Crystal record: Zn3Pb2SiP6 (C2)

Zn3Pb2SiP6 was derived from ZnGeP2 (P-4m2) by replacing 33.3% of the Ge by Si in an ordered pattern, then replacing Ge by Pb.

Method
Structure relaxed by r2SCAN in our DFT code. Relaxed separately: the hybrid HSE06 (VASP) and PBEsol (our DFT code).

Computing times, on virtual CPUs of a shared AMD EPYC server
Method | k-points | One run
r2SCAN (our DFT code) | 7×7×5 | 2.7 min on 1 CPU
PBEsol (our DFT code) | 7×7×5 | 2.6 min on 1 CPU
mTASK (VASP) | 7×7×5 | not given
HSE06 (VASP) | 3×3×2 | not given
One run is the wall time to compute the 12-atom cell from scratch, at fixed geometry with those k-points, plus any analysis of its bands, orbitals and charges, which differs between methods. Semilocal runs correct the energies, forces and stresses of HSE06 (VASP) for a coarse k-mesh, and a single run's time leaves them out.

Spin-orbit coupling is left out of the properties listed below, though the crystal holds Pb. The formation energy's elemental references include orthorhombic P. The HSE06 k-mesh is coarse, which can put its gap about 0.05 eV off. The density of states is a broadened average over interpolated bands, and can be 20% or more from the value at the Fermi level itself.

Structure
{"space_group": "C2 (No. 5)", "abc_angstrom": [12.462, 5.632, 7.923], "angles": [90, 107.85, 90], "sites": [["P", "4c", 0.1607, 0.4514, 0.5605], ["P", "4c", 0.0143, 0.8892, 0.266], ["P", "4c", 0.1542, 0.4091, 0.0963], ["Zn", "4c", 0.1662, 0.1663, 0.3426], ["Zn", "2a", 0, 0.6669, 0], ["Si", "2b", 0, 0.6684, 0.5], ["Pb", "4c", 0.163, 0.1663, 0.8222]]}

Stability
At 0 K, r2SCAN finds no imaginary vibration at the zone centre.

Properties
Property | Method and value
Band gap (eV) | r2SCAN gives 0.16, HSE06 gives 0.65, PBEsol gives 0.00
Formation energy (eV/atom) | r2SCAN gives −0.178, HSE06 gives −0.137, PBEsol gives −0.081
Volume per atom (Å³) | r2SCAN gives 22.06, HSE06 gives 22.12, PBEsol gives 21.73
Density of states within 0.4 eV of E_F (states/eV per atom) | PBEsol gives 0.08

The r2SCAN gap is so narrow that the bands may be crossed or inverted. r2SCAN+rVV10 in our DFT code has no result, as its electronic state failed the program's own checks.